Relaxed structures: CdCN2

In CdCN2, one Cd atom in 8 was replaced by Ni, As or Se. All runs used one cell of 32 atoms, in which the atoms and the lattice relaxed.

CdCN2 (R-3m), relaxed in PBEsol:
{"group": "R-3m", "cell": {"a": 3.527, "c": 14.5}, "sites": [["C", "3b", 0, 0, 0.5], ["Cd", "3a", 0, 0, 0], ["N", "6c", 0, 0, 0.4149]]}

Ni substituting for Cd in CdCN2 (R-3m), 1 in 8, spin-polarized, relaxed in PBEsol:
{"group": "R-3m", "cell": {"a": 6.951, "c": 28.785}, "sites": [["C", "6c", 0, 0, 0.2507], ["C", "18h", 0.0154, 0.5077, 0.7484], ["Cd", "3b", 0, 0, 0.5], ["Cd", "9d", 0, 0.5, 0.5], ["Cd", "9e", 0, 0.5, 0], ["N", "6c", 0, 0, 0.208], ["N", "6c", 0, 0, 0.2936], ["N", "18h", 0.0011, 0.5005, 0.7912], ["N", "18h", 0.0294, 0.5147, 0.7056], ["Ni", "3a", 0, 0, 0]]}

As substituting for Cd in CdCN2 (R-3m), 1 in 8, spin-polarized, relaxed in PBEsol:
{"group": "R3m", "cell": {"a": 7.061, "c": 28.892}, "sites": [["As", "3a", 0, 0, 0.9995], ["C", "3a", 0, 0, 0.2494], ["C", "3a", 0, 0, 0.7498], ["C", "9b", 0.0021, 0.501, 0.2507], ["C", "9b", 0.1677, 0.3354, 0.0818], ["Cd", "3a", 0, 0, 0.4996], ["Cd", "9b", 0, 0.5, 0.9996], ["Cd", "9b", 0.1667, 0.3334, 0.8329], ["N", "3a", 0, 0, 0.2066], ["N", "3a", 0, 0, 0.292], ["N", "3a", 0, 0, 0.7071], ["N", "3a", 0, 0, 0.7926], ["N", "9b", 0.0024, 0.5012, 0.2081], ["N", "9b", 0.0058, 0.5029, 0.7055], ["N", "9b", 0.1678, 0.3357, 0.1244], ["N", "9b", 0.1697, 0.3393, 0.627]]}

Se substituting for Cd in CdCN2 (R-3m), 1 in 8, relaxed in PBEsol:
32
Lattice="-3.4805 6.0285 0 7.1499 0.109 -0.0651 0.1498 4.1055 -9.6932" pbc="T T T"
Cd 0.236 10.187 -9.725
N 0.193 5.996 -8.632
N -1.67 9.235 -8.624
N 3.822 6.23 -8.516
N 1.394 8.843 -8.325
C 1.815 3.181 -7.377
C 0.178 6.007 -7.383
C 3.746 6.184 -7.289
C 1.658 8.993 -7.155
N 1.842 3.135 -6.155
N 0.157 6.053 -6.162
N 3.664 6.135 -6.054
N 5.376 3.101 -5.93
Cd 1.904 5.118 -4.882
Cd 5.478 5.171 -4.914
Cd 0.163 8.134 -4.882
Cd 3.742 8.188 -4.915
N -1.564 7.132 -3.833
N 0.144 4.103 -3.709
N 3.653 4.181 -3.608
N 1.969 7.099 -3.6
C 2.153 1.241 -2.608
C 0.06 4.056 -2.474
C 3.626 4.229 -2.386
C 1.999 7.057 -2.38
N 2.416 1.395 -1.439
N -0.018 4.013 -1.247
N 5.482 1.009 -1.131
N 3.605 4.245 -1.139
Se 7.137 0.118 -0.069
Cd 5.398 3.13 -0.067
Cd 1.828 3.068 -0.038
